TiHfSn2S8 (P2/m)

This crystal was built from TiVSn2S8 (P2/m; itself made from SnS2 by substitution) by replacing V by Hf.

How was it computed?
The geometry is from r2SCAN+D3(BJ) (VASP, 500 eV cutoff) under symmetry constraints. Single-point runs followed with the hybrid HSE06+D3(BJ) (VASP) and BEEF-vdW (VASP). Values from rev-vdW-DF2 (VASP) follow a separate relaxation.

Computing times, on virtual CPUs of a shared Intel Xeon server
Method | k-points | One run
r2SCAN+D3(BJ) (VASP) | 6×5×5 | not given
r2SCAN+D3(BJ) (GPAW) | 6×5×5 | 6.6 min on 8 CPUs
rev-vdW-DF2 (VASP) | 6×5×5 | not given
BEEF-vdW (VASP) | 6×5×5 | not given
HSE06+D3(BJ) (VASP) | 4×3×3 | not given
One run is the wall time to compute the 12-atom cell from scratch, at fixed geometry with those k-points, plus any analysis of its bands, orbitals and charges, which differs between methods.

The formation energy's elemental references include the S8 molecule. BEEF-vdW is a GGA with nonlocal correlation for dispersion forces, fitted with surface chemistry in mind. BEEF-vdW typically makes a semiconductor's gap 0.9 eV too narrow. The density of states is a broadened average over interpolated bands, and can be 20% or more from the value at the Fermi level itself.

Where are the atoms?
The crystal is monoclinic (P2/m). Its primitive cell in extended XYZ format, in Å:
12
Lattice="5.8656 0 0.0629 0 7.1628 0 0.074 0 6.2916" pbc="T T T"
S 4.457 0 4.256
S 1.49 1.85 5.302
S 4.487 3.581 4.327
S 1.49 5.313 5.302
S 4.45 1.85 1.053
S 1.452 3.581 2.027
S 4.45 5.313 1.053
S 1.483 0 2.099
Ti 0 3.581 0
Hf 0 0 0
Sn 0.037 1.806 3.146
Sn 0.037 5.357 3.146

What does the calculation predict?
Property | Method and value
Band gap (eV) | r2SCAN+D3(BJ) gives 0.12, HSE06+D3(BJ) gives 0.64, rev-vdW-DF2 gives 0.00, BEEF-vdW gives 0.00
Formation energy (eV/atom) | r2SCAN+D3(BJ) gives −1.090, rev-vdW-DF2 gives −0.986
Volume per atom (Å³) | r2SCAN+D3(BJ) gives 22.03, rev-vdW-DF2 gives 21.85
Density of states within 0.4 eV of E_F (states/eV per atom) | rev-vdW-DF2 gives 0.21, BEEF-vdW gives 0.18